In3Ga3PSb5 (Pm)

The starting structure is that of InSb (F-43m), with 1/2 of the In replaced by Ga and 1/6 of the Sb replaced by P in one ordered arrangement.

r2SCAN: meta-GGA DFT (VASP), gave the structure
PBEsol0: hybrid DFT (VASP), at the r2SCAN geometry
PBEsol: plane-wave DFT (VASP), relaxed for itself

Computing times, on virtual CPUs of a shared Intel Xeon server
Method | k-points | One run
r2SCAN (VASP) | 4×6×3 | 3.2 min on 4 CPUs
PBEsol (VASP) | 4×6×3 | 3.9 min on 2 CPUs
r2SCAN+D4 (VASP) | 4×6×3 | 4.8 min on 4 CPUs
PBEsol0 (VASP) | 2×3×2 | 3.4 min on 12 CPUs
One run is the wall time to compute the 12-atom cell from scratch, at fixed geometry with those k-points, plus any analysis of its bands, orbitals and charges, which differs between methods.

Spin-orbit coupling is left out of the properties listed below, though the crystal holds Sb. The formation energy's elemental references include orthorhombic P.

The crystal is monoclinic, Pm (No. 6), with a = 7.634 Å, b = 4.409 Å, c = 10.815 Å, β = 90.1°. Its sites are P 1a (0.331, 0, 0.4139); Ga 1a (0.001, 0, 0.9991), 1b (0.501, 1/2, 0.9951), 1b (0.833, 1/2, 0.6753); In 1a (0.333, 0, 0.6512), 1b (0.181, 1/2, 0.3389), 1a (0.650, 0, 0.3388); Sb 1b (0.507, 1/2, 0.7503), 1a (0.993, 0, 0.7533), 1b (0.834, 1/2, 0.4310), 1a (0.666, 0, 0.0763), 1b (0.169, 1/2, 0.0766). Ga has 4 Sb at 2.62 to 2.69 Å.

Property | Method and value
Band gap (eV) | r2SCAN gives 0.09, PBEsol0 gives 1.07, PBEsol gives 0.00
Formation energy (eV/atom) | r2SCAN gives −0.239, PBEsol gives −0.102
Volume per atom (Å³) | r2SCAN gives 30.33, PBEsol gives 29.96

The r2SCAN gap is so narrow that the bands may be crossed or inverted. Local-orbital rev-vdW-DF2 in the program CP2K has no result, as it failed a test of convergence.

At 0 K, the machine-learned potential PET-MAD-S 1.6 finds no imaginary vibration in a supercell of 24 atoms.